Relaxed structures: WMoCuAl5

In WMoCuAl5, every Cu atom was replaced by Rh or Ag. Each began in the structure of WMoCuAl5, and the atoms and the lattice relaxed within its symmetry.

WMoRhAl5 (P4/mmm), relaxed in PBE (VASP):
{"group": "P4/mmm", "cell": {"a": 3.848, "c": 8.157}, "sites": [["Al", "1c", 0.5, 0.5, 0], ["Al", "4i", 0, 0.5, 0.2598], ["Mo", "1d", 0.5, 0.5, 0.5], ["Rh", "1b", 0, 0, 0.5], ["W", "1a", 0, 0, 0]]}

WMoAgAl5 (P4/mmm), relaxed in PBE (VASP):
{"group": "P4/mmm", "cell": {"a": 3.876, "c": 8.295}, "sites": [["Ag", "1b", 0, 0, 0.5], ["Al", "1c", 0.5, 0.5, 0], ["Al", "4i", 0, 0.5, 0.256], ["Mo", "1d", 0.5, 0.5, 0.5], ["W", "1a", 0, 0, 0]]}

WMoAgAl5 (P4/mmm), relaxed in r2SCAN (our DFT code):
{"group": "P4/mmm", "cell": {"a": 3.853, "c": 8.23}, "sites": [["Ag", "1b", 0, 0, 0.5], ["Al", "1c", 0.5, 0.5, 0], ["Al", "4i", 0, 0.5, 0.256], ["Mo", "1d", 0.5, 0.5, 0.5], ["W", "1a", 0, 0, 0]]}

WMoAgAl5 (P4/mmm), held on the lattice of WMoCuAl5, relaxed in PBEsol (our DFT code):
{"group": "P4/mmm", "cell": {"a": 3.753, "c": 8.176}, "sites": [["Ag", "1b", 0, 0, 0.5], ["Al", "1c", 0.5, 0.5, 0], ["Al", "4i", 0, 0.5, 0.256], ["Mo", "1d", 0.5, 0.5, 0.5], ["W", "1a", 0, 0, 0]]}

WMoAgAl5 (P4/mmm), held on the lattice of WMoCuAl5, relaxed in PBE (VASP):
{"group": "P4/mmm", "cell": {"a": 3.787, "c": 8.245}, "sites": [["Ag", "1b", 0, 0, 0.5], ["Al", "1c", 0.5, 0.5, 0], ["Al", "4i", 0, 0.5, 0.2555], ["Mo", "1d", 0.5, 0.5, 0.5], ["W", "1a", 0, 0, 0]]}

WMoAgAl5 (P4/mmm), held on the lattice of WMoCuAl5, relaxed in r2SCAN (our DFT code):
{"group": "P4/mmm", "cell": {"a": 3.763, "c": 8.178}, "sites": [["Ag", "1b", 0, 0, 0.5], ["Al", "1c", 0.5, 0.5, 0], ["Al", "4i", 0, 0.5, 0.2555], ["Mo", "1d", 0.5, 0.5, 0.5], ["W", "1a", 0, 0, 0]]}
